Ir2InGa (P4/mmm)

The starting structure is a calculated one from the Alexandria database (agm001136354).

Our DFT code relaxed the cell in r2SCAN, with our DFT code's soft PAW datasets, plane waves to 500 eV, Gaussian smearing of 0.1 eV. A copy was also relaxed with the hybrid HSE06 (our DFT code).

Computing times, on virtual CPUs of a shared AMD EPYC server
Method | k-points | One run
r2SCAN (our DFT code) | 13×13×6 | 34 s on 1 CPU
r2SCAN (VASP) | 13×13×6 | not given
r2SCAN+SOC (our DFT code) | 13×13×6 | 58 s on 1 CPU
HSE06 (our DFT code) | 11×11×5 | 30 s on 4 CPUs
HSE12s (our DFT code) | 11×11×5 | 28 s on 4 CPUs
One run is the wall time to compute the 4-atom cell from scratch, at fixed geometry with those k-points, plus any analysis of its bands, orbitals and charges, which differs between methods.

The plasma energy is the unscreened one, from the bands' slopes on the Fermi surface, which was sampled on a fine grid of its own, and not on the k-mesh. It is not the plasmon's energy, which is shifted by transitions between bands. Among metals that have been measured, Drude fits to optical data mostly come within 10% of such values for simple and noble metals. They are up to about 40% lower for transition metals and their compounds, and lower still for strongly correlated ones. The mean over directions is a root mean square. Spin-orbit coupling can matter with Ir: in tests on metals with 5d elements, it lowered the plasma energy by 5% typically and 17% at most. The product ρλ of resistivity and mean free path follows from the Fermi surface alone, which was sampled on a fine grid of its own, and not on the k-mesh. It assumes one mean free path λ for all electrons, and gives neither ρ nor λ by itself. The smaller it is, the less resistivity a thin film's or wire's surfaces add. As a guide to real films it is rough: among metals that have been measured, fits to resistivity against thickness match it for some, and are larger for most, at times tenfold. The mean over directions is a harmonic one, and can be far from the value in any one direction: here the values in the basal plane and along c differ by a factor of up to 1.7. Spin-orbit coupling can matter with Ir: in tests on W and Pt, it raised ρλ by 10 to 25%. HSE06 tends to make a metal's bands too wide and its moments too large, so a GGA is often nearer to measurement.

{"space_group": "P4/mmm (No. 123)", "abc_angstrom": [2.995, 2.995, 6.82], "angles": [90, 90, 90], "sites": [["Ga", "1d", 0.5, 0.5, 0.5], ["In", "1c", 0.5, 0.5, 0], ["Ir", "2g", 0, 0, 0.2778]]}

At 0 K, r2SCAN finds no imaginary vibration at the zone centre.

Property | r2SCAN | HSE06
Formation energy (eV/atom) | −0.303 | −0.409
Volume per atom (Å³) | 15.30 | 15.21
Drude plasma energy (mean over directions), in eV | 6.24 | n/a
Resistivity times mean free path, ρλ (mean over directions), in 10⁻¹⁶ Ω m² | 11.81 | n/a

It has no band gap in r2SCAN, and the states at the Fermi level are mainly Ir d. It has none in HSE06 or HSE12s either.